Relaxed structures: Ag4Zn8Ga

The amount of Cd in Ag4Zn8Ga was varied, by putting it in place of one Ag atom (site 3 of 4) in cells of 52, 26 and 13 atoms. In each cell the atoms and the lattice relaxed.

Ag4Zn8Ga (Pmm2), relaxed in PBEsol:
{"group": "Pmm2", "cell": {"a": 2.796, "b": 4.322, "c": 16.642}, "sites": [["Ag", "1a", 0, 0, 0.9994], ["Ag", "1b", 0, 0.5, 0.1941], ["Ag", "1c", 0.5, 0, 0.4358], ["Ag", "1d", 0.5, 0.5, 0.6427], ["Ga", "1a", 0, 0, 0.7267], ["Zn", "1a", 0, 0, 0.2927], ["Zn", "1a", 0, 0, 0.5756], ["Zn", "1b", 0, 0.5, 0.4862], ["Zn", "1b", 0, 0.5, 0.8959], ["Zn", "1c", 0.5, 0, 0.1458], ["Zn", "1c", 0.5, 0, 0.8567], ["Zn", "1d", 0.5, 0.5, 0.0491], ["Zn", "1d", 0.5, 0.5, 0.3371]]}

Ag4Zn8Ga (Pmm2), relaxed in r2SCAN+SOC:
{"group": "Pmm2", "cell": {"a": 2.808, "b": 4.356, "c": 16.773}, "sites": [["Ag", "1a", 0, 0, 0.9992], ["Ag", "1b", 0, 0.5, 0.1943], ["Ag", "1c", 0.5, 0, 0.4361], ["Ag", "1d", 0.5, 0.5, 0.6425], ["Ga", "1a", 0, 0, 0.726], ["Zn", "1a", 0, 0, 0.2927], ["Zn", "1a", 0, 0, 0.5756], ["Zn", "1b", 0, 0.5, 0.4861], ["Zn", "1b", 0, 0.5, 0.8971], ["Zn", "1c", 0.5, 0, 0.1459], ["Zn", "1c", 0.5, 0, 0.8555], ["Zn", "1d", 0.5, 0.5, 0.0494], ["Zn", "1d", 0.5, 0.5, 0.3375]]}

Ag4Zn8Ga (Pmm2), relaxed in HSE06:
{"group": "Pmm2", "cell": {"a": 2.853, "b": 4.412, "c": 16.981}, "sites": [["Ag", "1a", 0, 0, 0.9992], ["Ag", "1b", 0, 0.5, 0.194], ["Ag", "1c", 0.5, 0, 0.4361], ["Ag", "1d", 0.5, 0.5, 0.6409], ["Ga", "1a", 0, 0, 0.7259], ["Zn", "1a", 0, 0, 0.2933], ["Zn", "1a", 0, 0, 0.5753], ["Zn", "1b", 0, 0.5, 0.4852], ["Zn", "1b", 0, 0.5, 0.8988], ["Zn", "1c", 0.5, 0, 0.1461], ["Zn", "1c", 0.5, 0, 0.8563], ["Zn", "1d", 0.5, 0.5, 0.0495], ["Zn", "1d", 0.5, 0.5, 0.3372]]}

Cd substituting for Ag (site 3 of 4) in Ag4Zn8Ga (Pmm2), 6.25% Cd, relaxed in r2SCAN:
{"group": "Fmm2", "cell": {"a": 8.717, "b": 11.197, "c": 33.845}, "sites": [["Ag", "4a", 0, 0, 0.8431], ["Ag", "8b", 0.25, 0.25, 0.4475], ["Ag", "8c", 0, 0.1249, 0.1243], ["Ag", "8c", 0, 0.1251, 0.6244], ["Ag", "8c", 0, 0.2498, 0.3432], ["Ag", "8d", 0.2487, 0, 0.4455], ["Ag", "16e", 0.2491, 0.1252, 0.7218], ["Cd", "4a", 0, 0, 0.3418], ["Ga", "8c", 0, 0.1245, 0.9881], ["Ga", "8c", 0, 0.1248, 0.4884], ["Zn", "4a", 0, 0, 0.0528], ["Zn", "4a", 0, 0, 0.1971], ["Zn", "4a", 0, 0, 0.5531], ["Zn", "4a", 0, 0, 0.6973], ["Zn", "8b", 0.25, 0.25, 0.1496], ["Zn", "8b", 0.25, 0.25, 0.2938], ["Zn", "8c", 0, 0.1245, 0.9133], ["Zn", "8c", 0, 0.1265, 0.7715], ["Zn", "8c", 0, 0.127, 0.2697], ["Zn", "8c", 0, 0.1277, 0.4135], ["Zn", "8c", 0, 0.2497, 0.0529], ["Zn", "8c", 0, 0.2498, 0.1969], ["Zn", "8d", 0.246, 0, 0.7924], ["Zn", "8d", 0.25, 0, 0.6497], ["Zn", "16e", 0.2473, 0.1266, 0.8694], ["Zn", "16e", 0.2499, 0.1249, 0.5742]]}

Cd substituting for Ag (site 3 of 4) in Ag4Zn8Ga (Pmm2), 6.25% Cd, relaxed in PBEsol:
{"group": "Fmm2", "cell": {"a": 8.643, "b": 11.154, "c": 33.556}, "sites": [["Ag", "4a", 0, 0, 0.8429], ["Ag", "8b", 0.25, 0.25, 0.4474], ["Ag", "8c", 0, 0.1249, 0.1243], ["Ag", "8c", 0, 0.1251, 0.6245], ["Ag", "8c", 0, 0.2498, 0.343], ["Ag", "8d", 0.2486, 0, 0.4455], ["Ag", "16e", 0.2491, 0.1252, 0.7218], ["Cd", "4a", 0, 0, 0.3417], ["Ga", "8c", 0, 0.1246, 0.9885], ["Ga", "8c", 0, 0.1247, 0.4888], ["Zn", "4a", 0, 0, 0.0534], ["Zn", "4a", 0, 0, 0.1971], ["Zn", "4a", 0, 0, 0.5537], ["Zn", "4a", 0, 0, 0.6973], ["Zn", "8b", 0.25, 0.25, 0.1494], ["Zn", "8b", 0.25, 0.25, 0.2936], ["Zn", "8c", 0, 0.1245, 0.9133], ["Zn", "8c", 0, 0.1265, 0.7714], ["Zn", "8c", 0, 0.127, 0.2698], ["Zn", "8c", 0, 0.1277, 0.4135], ["Zn", "8c", 0, 0.2497, 0.0535], ["Zn", "8c", 0, 0.2498, 0.1969], ["Zn", "8d", 0.2461, 0, 0.7922], ["Zn", "8d", 0.25, 0, 0.6496], ["Zn", "16e", 0.2473, 0.1266, 0.8694], ["Zn", "16e", 0.2499, 0.1249, 0.5736]]}

Cd substituting for Ag (site 3 of 4) in Ag4Zn8Ga (Pmm2), 12.5% Cd, relaxed in r2SCAN:
26
Lattice="-2.7777 4.3933 0 -2.7777 -4.3933 0 2.7777 0 17.0029" pbc="T T T"
Zn -1.389 -2.197 0.836
Zn -1.389 2.197 0.836
Zn -4.167 0 2.433
Zn -1.389 0 2.43
Ag -2.778 -2.197 3.271
Ag -2.778 2.197 3.271
Zn -2.77 0 4.891
Zn -0.008 0 4.891
Zn -1.389 -2.151 5.696
Zn -1.389 2.151 5.696
Cd -4.167 0 7.346
Ag -1.389 0 7.428
Zn -2.778 -2.197 8.349
Zn -2.778 2.197 8.349
Zn -2.767 0 9.823
Zn -0.011 0 9.823
Ag -1.389 -2.21 10.941
Ag -1.389 2.21 10.941
Ga -2.772 0 12.367
Ga -0.006 0 12.367
Zn -1.389 0 14.58
Zn 1.389 0 14.577
Zn 0 -2.197 15.301
Zn 0 2.197 15.301
Ag -2.778 0 16.991
Ag 0 0 16.991

Cd substituting for Ag (site 3 of 4) in Ag4Zn8Ga (Pmm2), 12.5% Cd, relaxed in PBEsol:
26
Lattice="-2.7659 4.3574 0 -2.7659 -4.3574 0 2.7659 0 16.8707" pbc="T T T"
Zn -1.383 -2.179 0.827
Zn -1.383 2.179 0.827
Zn -4.149 0 2.412
Zn -1.383 0 2.411
Ag -2.766 -2.179 3.245
Ag -2.766 2.179 3.245
Zn -2.759 0 4.856
Zn -0.007 0 4.856
Zn -1.383 -2.134 5.646
Zn -1.383 2.134 5.646
Cd -4.149 0 7.288
Ag -1.383 0 7.362
Zn -2.766 -2.179 8.284
Zn -2.766 2.179 8.284
Zn -2.753 0 9.747
Zn -0.013 0 9.747
Ag -1.383 -2.194 10.855
Ag -1.383 2.194 10.855
Ga -2.761 0 12.282
Ga -0.005 0 12.282
Zn -1.383 0 14.484
Zn 1.383 0 14.482
Zn 0 -2.179 15.164
Zn 0 2.179 15.164
Ag -2.766 0 16.86
Ag 0 0 16.86

Cd substituting for Ag (site 3 of 4) in Ag4Zn8Ga (Pmm2), 25% Cd, relaxed in r2SCAN:
13
Lattice="2.8413 0 0 0 4.355 0 0 0 16.9791" pbc="T T T"
Zn 1.421 2.177 0.785
Zn 1.421 0 2.401
Ag 0 2.177 3.21
Zn 0 0 4.845
Zn 1.421 2.177 5.595
Cd 1.421 0 7.371
Zn 0 2.177 8.449
Zn 0 0 9.894
Ag 1.421 2.177 10.962
Ga 0 0 12.429
Zn 1.421 0 14.573
Zn 0 2.177 15.237
Ag 0 0 16.954

Cd substituting for Ag (site 3 of 4) in Ag4Zn8Ga (Pmm2), 25% Cd, relaxed in PBEsol:
13
Lattice="2.8227 0 0 0 4.3154 0 0 0 16.9002" pbc="T T T"
Zn 1.411 2.158 0.785
Zn 1.411 0 2.389
Ag 0 2.158 3.201
Zn 0 0 4.822
Zn 1.411 2.158 5.572
Cd 1.411 0 7.328
Zn 0 2.158 8.399
Zn 0 0 9.844
Ag 1.411 2.158 10.904
Ga 0 0 12.377
Zn 1.411 0 14.526
Zn 0 2.158 15.154
Ag 0 0 16.88

Cd substituting for Ag (site 3 of 4) in Ag4Zn8Ga (Pmm2), 25% Cd, relaxed in r2SCAN+SOC:
13
Lattice="2.8345 0 0 0 4.3513 0 0 0 17.0197" pbc="T T T"
Zn 1.417 2.176 0.792
Zn 1.417 0 2.407
Ag 0 2.176 3.222
Zn 0 0 4.857
Zn 1.417 2.176 5.609
Cd 1.417 0 7.385
Zn 0 2.176 8.468
Zn 0 0 9.914
Ag 1.417 2.176 10.988
Ga 0 0 12.454
Zn 1.417 0 14.607
Zn 0 2.176 15.277
Ag 0 0 16.995

Cd substituting for Ag (site 3 of 4) in Ag4Zn8Ga (Pmm2), 25% Cd, relaxed in HSE06:
13
Lattice="2.8428 0 0 0 4.4125 0 0 0 17.4421" pbc="T T T"
Zn 1.421 2.206 0.825
Zn 1.421 0 2.441
Ag 0 2.206 3.291
Zn 0 0 4.935
Zn 1.421 2.206 5.727
Cd 1.421 0 7.561
Zn 0 2.206 8.695
Zn 0 0 10.181
Ag 1.421 2.206 11.275
Ga 0 0 12.763
Zn 1.421 0 14.982
Zn 0 2.206 15.687
Ag 0 0 17.416
